Relaxed structures: Al2PAs

Films of Al2PAs with (11-20) faces were cut to different thicknesses. Each has the bulk's composition, and bare surfaces. Indices refer to the conventional cell of the ordered crystal (R3m). On the cubic axes of the simpler crystal in which P and As aren't told apart, (11-20) is of the type {110}. The in-plane lattice was held at the bulk's, and all atoms relaxed.

Al2PAs (R3m), relaxed in PBE+D4 (VASP):
{"group": "R3m", "cell": {"a": 3.929, "c": 19.258}, "sites": [["Al", "3a", 0, 0, 0.5026], ["Al", "3a", 0, 0, 0.9973], ["As", "3a", 0, 0, 0.3754], ["P", "3a", 0, 0, 0.8746]]}

The (11-20) surface of Al2PAs (R3m), 3.9 Å film, relaxed in PBE+D4 (VASP):
8
Lattice="6.8082 0.0002 0 -2.2678 6.4166 0 0 0 14.9707" pbc="T T F"
As 5.487 0.938 6.181
P 0.947 4.14 6.361
Al 1.312 6.266 7.246
Al -0.934 3.094 7.254
Al 2.446 3.058 7.724
Al -2.068 6.302 7.716
P 2.081 0.932 8.609
As 4.353 4.146 8.79

The (11-20) surface of Al2PAs (R3m), 3.9 Å film, relaxed in PBE (CP2K):
8
Lattice="6.8869 0.0005 0 -2.2937 6.4899 0 0 0 14.9707" pbc="T T F"
As 5.557 0.945 6.193
P 0.96 4.185 6.385
Al -0.951 3.13 7.242
Al 1.325 6.343 7.231
Al 2.472 3.098 7.74
Al -2.098 6.375 7.729
P 2.107 0.94 8.585
As 4.41 4.19 8.777

The (11-20) surface of Al2PAs (R3m), 5.9 Å film, relaxed in PBE+D4 (VASP):
12
Lattice="6.8082 0.0002 0 -2.2678 6.4166 0 0 0 16.9414" pbc="T T F"
As 5.703 0.769 6.213
P 1.138 4.019 6.355
Al -0.933 3.1 6.856
Al 1.283 6.279 6.906
Al 6.635 0.185 8.471
P 2.113 0.919 8.471
Al 2.02 3.327 8.471
As 4.362 4.13 8.471
Al 1.283 6.279 10.036
Al -0.933 3.1 10.086
P 1.138 4.019 10.587
As 5.703 0.769 10.729

The (11-20) surface of Al2PAs (R3m), 5.9 Å film, relaxed in PBE (CP2K):
12
Lattice="6.8869 0.0005 0 -2.2937 6.4899 0 0 0 16.9414" pbc="T T F"
As 5.764 0.783 6.206
P 1.141 4.071 6.351
Al -0.945 3.134 6.841
Al 1.3 6.352 6.89
Al 6.721 0.179 8.471
P 2.142 0.927 8.471
Al 2.053 3.359 8.471
As 4.418 4.174 8.471
Al -0.945 3.134 10.101
Al 1.3 6.352 10.051
P 1.141 4.071 10.591
As 5.764 0.783 10.735

The (11-20) surface of Al2PAs (R3m), 7.9 Å film, relaxed in PBE+D4 (VASP):
16
Lattice="6.8082 0.0002 0 -2.2678 6.4166 0 0 0 18.9121" pbc="T T F"
As 5.696 0.775 6.153
P 1.139 4.018 6.378
Al -0.888 3.049 6.975
Al 1.355 6.249 7.026
Al 6.725 0.118 8.295
Al 2.098 3.271 8.391
P 2.158 0.884 8.517
As 4.418 4.094 8.554
As 5.552 0.886 10.358
P 1.024 4.092 10.395
Al 3.232 0.063 10.521
Al 5.591 3.327 10.617
Al 2.489 3.041 11.886
Al -2.022 6.257 11.937
P 2.273 0.809 12.534
As 4.562 3.984 12.76

The (11-20) surface of Al2PAs (R3m), 9.9 Å film, relaxed in PBE+D4 (VASP):
20
Lattice="6.8082 0.0002 0 -2.2678 6.4166 0 0 0 20.8828" pbc="T T F"
As 5.732 0.742 6.187
P 1.176 3.999 6.396
Al -0.862 3.035 6.928
Al 1.372 6.234 7.018
Al 6.734 0.11 8.359
Al 2.111 3.265 8.435
P 2.168 0.88 8.5
As 4.424 4.086 8.464
Al 3.264 0.04 10.441
As 5.607 0.842 10.441
Al 5.636 3.294 10.441
P 1.071 4.062 10.441
P 2.168 0.88 12.382
Al 2.111 3.265 12.447
As 4.424 4.086 12.419
Al 6.734 0.11 12.524
Al 1.372 6.234 13.865
Al -0.862 3.035 13.954
P 1.176 3.999 14.487
As 5.732 0.742 14.696
